Relaxed structures: HfTi3Si8

Shear strain was applied to HfTi3Si8 between [001] and [010]. The strain is the decrease of the right angle between them, in hundredths of a radian. Indices refer to the conventional cell of the ordered crystal (Imm2). Only the atoms relaxed in the strained cells.

HfTi3Si8 (Imm2), +1.5% shear strain between [001] and [010], relaxed in PBE (GPAW):
{"group": "Cm", "cell": {"a": 15.533, "b": 3.589, "c": 7.207, "beta": 116.78}, "sites": [["Hf", "2a", 0.1038, 0, 0.604], ["Si", "2a", 0.0539, 0.5, 0.2955], ["Si", "2a", 0.0542, 0.5, 0.8121], ["Si", "2a", 0.251, 0.5, 0.2509], ["Si", "2a", 0.2529, 0, 0.006], ["Si", "2a", 0.2533, 0, 0.4996], ["Si", "2a", 0.2553, 0.5, 0.7554], ["Si", "2a", 0.4362, 0, 0.9369], ["Si", "2a", 0.4394, 0, 0.4399], ["Ti", "2a", 0.1058, 0, 0.1062], ["Ti", "2a", 0.3969, 0.5, 0.1474], ["Ti", "2a", 0.3971, 0.5, 0.6461]]}

HfTi3Si8 (Imm2), +3% shear strain between [001] and [010], relaxed in PBE (GPAW):
{"group": "Cm", "cell": {"a": 15.438, "b": 3.589, "c": 7.207, "beta": 116.1}, "sites": [["Hf", "2a", 0.1038, 0, 0.6041], ["Si", "2a", 0.0538, 0.5, 0.2952], ["Si", "2a", 0.0543, 0.5, 0.8121], ["Si", "2a", 0.2509, 0.5, 0.2509], ["Si", "2a", 0.2528, 0, 0.0055], ["Si", "2a", 0.2536, 0, 0.4995], ["Si", "2a", 0.2553, 0.5, 0.7554], ["Si", "2a", 0.4362, 0, 0.9375], ["Si", "2a", 0.4394, 0, 0.4402], ["Ti", "2a", 0.1058, 0, 0.1066], ["Ti", "2a", 0.3969, 0.5, 0.1471], ["Ti", "2a", 0.3972, 0.5, 0.646]]}

HfTi3Si8 (Imm2), +4.5% shear strain between [001] and [010], relaxed in PBE (GPAW):
{"group": "Cm", "cell": {"a": 15.342, "b": 3.589, "c": 7.208, "beta": 115.41}, "sites": [["Hf", "2a", 0.1037, 0, 0.604], ["Si", "2a", 0.0537, 0.5, 0.2948], ["Si", "2a", 0.0545, 0.5, 0.8122], ["Si", "2a", 0.2509, 0.5, 0.2507], ["Si", "2a", 0.2526, 0, 0.005], ["Si", "2a", 0.2538, 0, 0.4994], ["Si", "2a", 0.2553, 0.5, 0.7554], ["Si", "2a", 0.4361, 0, 0.9381], ["Si", "2a", 0.4393, 0, 0.4406], ["Ti", "2a", 0.1057, 0, 0.1069], ["Ti", "2a", 0.3969, 0.5, 0.1468], ["Ti", "2a", 0.3974, 0.5, 0.646]]}
